Computed properties of Rb2AcYTeS3 (Pm)

This crystal was built from Rb2AcYSe4 (P2/m) by replacing Se by Te, then replacing 75% of the Te by S in an ordered pattern.

How was it computed?
Our DFT code relaxed the cell in r2SCAN, with our DFT code's soft PAW datasets, plane waves to 590 eV, Gaussian smearing of 0.02 eV. That geometry also served for the hybrid HSE06 (VASP). A copy was also relaxed with PBEsol (our DFT code).

Computing times, on virtual CPUs of a shared AMD EPYC server
Method | k-points | One run
r2SCAN (our DFT code) | 4×6×3 | 91 s on 1 CPU
PBEsol (our DFT code) | 4×6×3 | 79 s on 1 CPU
TM (VASP) | 4×6×3 | not given
HSE06 (VASP) | 2×3×2 | not given
DD-RSH-CAM (VASP) | 2×3×2 | not given
One run is the wall time to compute the 8-atom cell from scratch, at fixed geometry with those k-points, plus any analysis of its bands, orbitals and charges, which differs between methods. One run of DD-RSH-CAM (VASP) leaves out the run for its permittivity.

Spin-orbit coupling is left out of the properties listed below, though the crystal holds Ac and Te. The formation energy's elemental references include the S8 molecule.

Where are the atoms?
data_Rb2AcYTeS3
_symmetry_space_group_name_H-M 'Pm'
_symmetry_Int_Tables_number 6
_cell_length_a 7.574
_cell_length_b 4.38
_cell_length_c 8.361
_cell_angle_alpha 90
_cell_angle_beta 108.78
_cell_angle_gamma 90
loop_
_atom_site_label
_atom_site_fract_x
_atom_site_fract_y
_atom_site_fract_z
Te1 0.2315 0 0.7228
S1 0.7873 0 0.3064
S2 0.2401 0.5 0.3004
S3 0.7474 0.5 0.6772
Rb1 0.9792 0 0.0018
Rb2 0.5235 0.5 0.0189
Y1 0.989 0.5 0.487
Ac1 0.5018 0 0.4855

What is known of its stability?
At 0 K, r2SCAN finds no imaginary vibration at the zone centre. Its r2SCAN energy of mixing from Rb2AcYTe4 and Rb2AcYS4 in the P2/m structure is +18 meV/atom.

What does the calculation predict?
Band gap (eV): r2SCAN gives 2.34, HSE06 gives 2.80, PBEsol gives 1.82
Formation energy (eV/atom): r2SCAN gives −2.038, PBEsol gives −1.755
Volume per atom (Å³): r2SCAN gives 32.83, PBEsol gives 31.58
Mean static permittivity: r2SCAN gives 12.5, PBEsol gives 13.7

In r2SCAN the gap is direct; the valence edge is mainly Te p and S p; the conduction edge is mainly Y d and Ac d.